Relaxed structures: WMo3Se5Te3

One point defect at a time was put into WMo3Se5Te3: Se vacancy (site 3 of 5); Se-on-Te antisite (site 3 of 3); W-on-Te antisite (site 3 of 3). The perfect cell has 24 atoms. Its lattice was held, and the atoms relaxed.

WMo3Se5Te3 (Pm), relaxed in r2SCAN+rVV10:
{"group": "Pm", "cell": {"a": 5.867, "b": 3.391, "c": 13.548, "beta": 90.02}, "sites": [["Mo", "1a", 0.3338, 0, 0.258], ["Mo", "1a", 0.6724, 0, 0.7514], ["Mo", "1b", 0.8331, 0.5, 0.2575], ["Se", "1a", 0.3337, 0, 0.8696], ["Se", "1a", 0.668, 0, 0.377], ["Se", "1b", 0.166, 0.5, 0.3766], ["Se", "1b", 0.8321, 0.5, 0.8733], ["Se", "1b", 0.8334, 0.5, 0.6303], ["Te", "1a", 0.334, 0, 0.6146], ["Te", "1a", 0.6664, 0, 0.1198], ["Te", "1b", 0.1671, 0.5, 0.12], ["W", "1b", 0.16, 0.5, 0.752]]}

A neutral Se vacancy (site 3 of 5) in WMo3Se5Te3 (Pm), 24-atom cell, relaxed in r2SCAN+rVV10:
23
Lattice="5.8675 3.3914 0.001 -5.8675 3.3914 -0.001 0.0024 -3.3914 13.548" pbc="T T T"
Se -0.971 1.696 1.706
Se -3.924 3.389 1.77
Se 1.944 3.394 1.771
W 0.935 1.696 3.346
Mo 3.986 3.344 3.36
Mo -1.881 3.438 3.359
W 0.868 5.087 3.364
Se -1.007 1.696 4.976
Se 4.882 1.696 5.023
Te 1.977 -0.022 5.19
Te 1.977 3.413 5.19
Se -1.946 -0.002 8.452
Se -4.891 1.696 8.456
Se 0.98 1.696 8.455
Se -1.946 3.393 8.452
Mo -0.976 -1.696 10.073
Mo -3.906 0 10.066
Mo 1.962 0 10.067
Mo -0.976 1.696 10.065
Te 0.984 -1.696 11.936
Te -1.952 0.004 11.937
Te 3.916 -0.004 11.938
Te 0.98 1.696 11.934

A neutral Se vacancy (site 3 of 5) in WMo3Se5Te3 (Pm), 24-atom cell, relaxed in rVV10:
23
Lattice="5.9637 3.4463 0.0012 -5.9637 3.4463 -0.0012 0.0028 -3.4463 13.5937" pbc="T T T"
Se -0.99 1.723 1.686
Se -3.986 3.442 1.75
Se 1.978 3.451 1.751
W 0.949 1.723 3.351
Mo 4.057 3.392 3.369
Mo -1.906 3.5 3.368
W 0.873 5.169 3.371
Se -1.022 1.723 5.014
Se 4.962 1.723 5.071
Te 2.009 -0.02 5.228
Te 2.009 3.467 5.228
Se -1.977 -0.002 8.456
Se -4.972 1.723 8.462
Se 0.995 1.723 8.46
Se -1.977 3.448 8.456
Mo -0.993 -1.723 10.106
Mo -3.969 0 10.098
Mo 1.995 0 10.099
Mo -0.992 1.723 10.097
Te 1 -1.723 11.999
Te -1.984 0.005 12.002
Te 3.98 -0.005 12.003
Te 0.995 1.723 11.998

A neutral Se-on-Te antisite (site 3 of 3) in WMo3Se5Te3 (Pm), 24-atom cell, relaxed in r2SCAN+rVV10:
24
Lattice="5.8675 3.3914 0.001 -5.8675 3.3914 -0.001 0.0024 -3.3914 13.548" pbc="T T T"
Se -0.979 1.689 1.762
Se -3.915 3.391 1.812
Se 1.96 3.391 1.766
Se -0.979 5.093 1.762
W 0.956 1.721 3.402
Mo -1.92 3.391 3.403
Mo 3.918 3.391 3.407
W 0.956 5.062 3.402
Se -0.976 1.695 5.044
Se 4.892 1.696 5.045
Se 1.952 3.391 5.04
Te 1.959 0 5.257
Se -1.953 0 8.419
Se -4.89 1.69 8.425
Se 0.977 1.701 8.426
Se -1.947 3.391 8.425
Mo -0.977 -1.693 10.04
Mo -3.907 0 10.039
Mo 1.957 0 10.034
Mo -0.977 1.693 10.04
Te 0.981 -1.695 11.906
Te -1.954 0 11.91
Te 3.912 0 11.905
Te 0.981 1.695 11.906

A neutral Se-on-Te antisite (site 3 of 3) in WMo3Se5Te3 (Pm), 24-atom cell, relaxed in rVV10:
24
Lattice="5.9637 3.4463 0.0012 -5.9637 3.4463 -0.0012 0.0028 -3.4463 13.5937" pbc="T T T"
Se -0.995 1.717 1.744
Se 1.993 3.446 1.748
Se -0.995 5.176 1.744
Se -3.979 3.446 1.794
W 0.971 1.749 3.414
Mo -1.951 3.446 3.415
Mo 3.983 3.446 3.419
W 0.971 5.143 3.414
Se -0.992 1.722 5.085
Se 4.972 1.724 5.086
Se 1.985 3.446 5.082
Te 1.992 0 5.299
Se -1.985 0 8.423
Se -4.97 1.717 8.429
Se 0.993 1.729 8.43
Se -1.977 3.446 8.43
Mo -0.993 -1.72 10.073
Mo -3.97 0 10.072
Mo 1.99 0 10.066
Mo -0.993 1.72 10.073
Te 0.997 -1.722 11.97
Te -1.986 0 11.975
Te 3.977 0 11.969
Te 0.997 1.722 11.97

A neutral W-on-Te antisite (site 3 of 3) in WMo3Se5Te3 (Pm), 24-atom cell, spin-polarized, relaxed in r2SCAN+rVV10:
24
Lattice="5.8675 3.3914 0.001 -5.8675 3.3914 -0.001 0.0024 -3.3914 13.548" pbc="T T T"
Se -0.971 1.717 1.766
Se 1.977 3.391 1.778
Se -0.971 5.066 1.766
Se -3.872 3.391 1.868
Mo 3.96 3.391 3.425
W 0.968 1.749 3.455
Mo -1.87 3.391 3.461
W 0.968 5.034 3.455
Se -0.958 1.698 5.112
Se 4.909 1.693 5.113
W 2.047 3.391 5.087
Te 2.005 0 5.322
Se -2.003 0 8.366
Se -4.914 1.679 8.383
Se 0.953 1.712 8.384
Se -1.976 3.391 8.384
Mo -1.009 -1.692 9.992
Mo -3.937 0 10.007
Mo 1.93 0 9.99
Mo -1.009 1.692 9.992
Te 0.949 -1.692 11.87
Te -1.981 0 11.871
Te 3.885 0 11.863
Te 0.949 1.692 11.87

A neutral W-on-Te antisite (site 3 of 3) in WMo3Se5Te3 (Pm), 24-atom cell, spin-polarized, relaxed in rVV10 (doubtful):
24
Lattice="5.9637 3.4463 0.0012 -5.9637 3.4463 -0.0012 0.0028 -3.4463 13.5937" pbc="T T T"
Se 2.007 3.446 1.663
Se -0.968 1.732 1.777
Se -0.968 5.16 1.777
Se -3.943 3.446 1.878
W 1.052 1.876 3.493
Mo -1.903 3.446 3.459
Mo 3.876 3.446 3.486
W 1.052 5.017 3.493
Se -0.949 1.728 5.128
Se 5.015 1.718 5.129
W 2.098 3.446 5.215
Te 2.041 0 5.343
Se -2.048 0 8.355
Se -5 1.706 8.38
Se 0.964 1.74 8.382
Se -2.014 3.446 8.384
Mo -1.034 -1.717 10.012
Mo -4.006 0 10.033
Mo 1.958 0 10.017
Mo -1.034 1.717 10.012
Te 0.956 -1.721 11.927
Te -2.02 0 11.933
Te 3.947 0 11.92
Te 0.956 1.721 11.927
